Relaxed structures: Zr3Si5C8

A uniaxial stress strained Zr3Si5C8 along [0001]. Positive strain is tensile. Indices refer to the conventional cell of the ordered crystal (P3m1). The atoms and the rest of the lattice relaxed, so that the only stress is the imposed one.

Zr3Si5C8 (P3m1), -1% uniaxial strain along [0001], relaxed in PBE (VASP):
{"group": "P3m1", "cell": {"a": 3.267, "c": 21.806}, "sites": [["C", "1a", 0, 0, 0.0068], ["C", "1a", 0, 0, 0.2652], ["C", "1a", 0, 0, 0.4915], ["C", "1a", 0, 0, 0.7474], ["C", "1b", "1/3", "2/3", 0.1192], ["C", "1b", "1/3", "2/3", 0.6361], ["C", "1c", "2/3", "1/3", 0.3778], ["C", "1c", "2/3", "1/3", 0.8604], ["Si", "1a", 0, 0, 0.0937], ["Si", "1a", 0, 0, 0.3515], ["Si", "1a", 0, 0, 0.8354], ["Si", "1b", "1/3", "2/3", 0.721], ["Si", "1c", "2/3", "1/3", 0.4658], ["Zr", "1a", 0, 0, 0.5947], ["Zr", "1b", "1/3", "2/3", 0.2222], ["Zr", "1c", "2/3", "1/3", 0.9633]]}

Zr3Si5C8 (P3m1), +1% uniaxial strain along [0001], relaxed in PBE (VASP):
{"group": "P3m1", "cell": {"a": 3.253, "c": 22.247}, "sites": [["C", "1a", 0, 0, 0.0073], ["C", "1a", 0, 0, 0.2657], ["C", "1a", 0, 0, 0.4914], ["C", "1a", 0, 0, 0.7476], ["C", "1b", "1/3", "2/3", 0.1194], ["C", "1b", "1/3", "2/3", 0.6366], ["C", "1c", "2/3", "1/3", 0.3779], ["C", "1c", "2/3", "1/3", 0.8606], ["Si", "1a", 0, 0, 0.0935], ["Si", "1a", 0, 0, 0.3513], ["Si", "1a", 0, 0, 0.8351], ["Si", "1b", "1/3", "2/3", 0.7209], ["Si", "1c", "2/3", "1/3", 0.4653], ["Zr", "1a", 0, 0, 0.5943], ["Zr", "1b", "1/3", "2/3", 0.222], ["Zr", "1c", "2/3", "1/3", 0.9631]]}

Zr3Si5C8 (P3m1), +2% uniaxial strain along [0001], relaxed in PBE (VASP):
{"group": "P3m1", "cell": {"a": 3.247, "c": 22.467}, "sites": [["C", "1a", 0, 0, 0.0075], ["C", "1a", 0, 0, 0.2659], ["C", "1a", 0, 0, 0.4913], ["C", "1a", 0, 0, 0.7477], ["C", "1b", "1/3", "2/3", 0.1194], ["C", "1b", "1/3", "2/3", 0.6368], ["C", "1c", "2/3", "1/3", 0.3779], ["C", "1c", "2/3", "1/3", 0.8606], ["Si", "1a", 0, 0, 0.0934], ["Si", "1a", 0, 0, 0.3513], ["Si", "1a", 0, 0, 0.8349], ["Si", "1b", "1/3", "2/3", 0.7209], ["Si", "1c", "2/3", "1/3", 0.4651], ["Zr", "1a", 0, 0, 0.5941], ["Zr", "1b", "1/3", "2/3", 0.222], ["Zr", "1c", "2/3", "1/3", 0.9631]]}

Zr3Si5C8 (P3m1), +2% uniaxial strain along [0001], other dimensions held, relaxed in PBE (VASP):
{"group": "P3m1", "cell": {"a": 3.26, "c": 22.467}, "sites": [["C", "1a", 0, 0, 0.0073], ["C", "1a", 0, 0, 0.2658], ["C", "1a", 0, 0, 0.4914], ["C", "1a", 0, 0, 0.7476], ["C", "1b", "1/3", "2/3", 0.1195], ["C", "1b", "1/3", "2/3", 0.6367], ["C", "1c", "2/3", "1/3", 0.3778], ["C", "1c", "2/3", "1/3", 0.8606], ["Si", "1a", 0, 0, 0.0934], ["Si", "1a", 0, 0, 0.3512], ["Si", "1a", 0, 0, 0.835], ["Si", "1b", "1/3", "2/3", 0.7209], ["Si", "1c", "2/3", "1/3", 0.4652], ["Zr", "1a", 0, 0, 0.5943], ["Zr", "1b", "1/3", "2/3", 0.2221], ["Zr", "1c", "2/3", "1/3", 0.9632]]}
